Computed properties of Ti4Zr3VGe4 (I-42m)

This crystal was derived from TiVGe (P4/nmm) by replacing 75% of the V by Zr in an ordered pattern.

The DFT code relaxed the cell in PBEsol, with the DFT code's soft PAW datasets, plane waves to 420 eV, Gaussian smearing of 0.1 eV. A copy was also relaxed with the hybrid HSE12s+SOC and the machine-learned potential PET-MAD-S 1.6.

Computing times, on virtual CPUs of a shared Intel Xeon server
Method | k-points | One run
PBEsol | 6×6×6 | 74 s on 1 CPU
r2SCAN | 6×6×6 | 98 s on 1 CPU
HSE12s+SOC | 6×6×6 | 13 min on 16 CPUs
PET-MAD-S 1.6 | n/a | under 1 s on 1 CPU
One run is the wall time to compute the 12-atom cell from scratch, at fixed geometry with those k-points, plus any analysis of its bands, orbitals and charges, which differs between methods.

PBEsol: This metal's shear constants change too much with the k-mesh or smearing to give. HSE12s+SOC tends to make a metal's bands too wide and its moments too large, so a GGA is often nearer to measurement. HSE12s is a refit of the screened hybrid HSE06, with more exact exchange of half the range. The density of states is a broadened average over interpolated bands, and can be 20% or more from the value at the Fermi level itself.

The crystal is tetragonal (I-42m). Its primitive cell in POSCAR format:
Ti4Zr3VGe4
1.0
-3.7441 3.7441 0
-3.7441 -3.7441 0
3.7441 0 7.3167
Ti Zr V Ge
4 3 1 4
Direct
0.9346 0.9275 0.3622
0.4275 0.4346 0.3622
0.5725 0.0725 0.6378
0.0654 0.5654 0.6378
0 0 0
0.5 0.5 0
0 0.5 0
0.5 0 0
0.1174 0.0989 0.7163
0.5989 0.6175 0.7163
0.4011 0.9011 0.2837
0.8826 0.3826 0.2837

Method | Formation energy (eV/atom) | Volume per atom (Å³) | Bulk modulus (GPa) | Density of states within 0.4 eV of E_F (states/eV per atom)
PBEsol | −0.512 | 17.09 | 128 | 0.81
HSE12s+SOC | n/a | 17.53 | n/a | 0.66
PET-MAD-S 1.6 | −0.508 | 17.68 | 112 | n/a

It has no band gap in PBEsol, and the states at the Fermi level are mainly Ti d and Zr d. It has none in HSE12s+SOC either.

At 0 K, PBEsol finds no imaginary vibration at the zone centre, though r2SCAN in a DFT program finds it unstable against strain.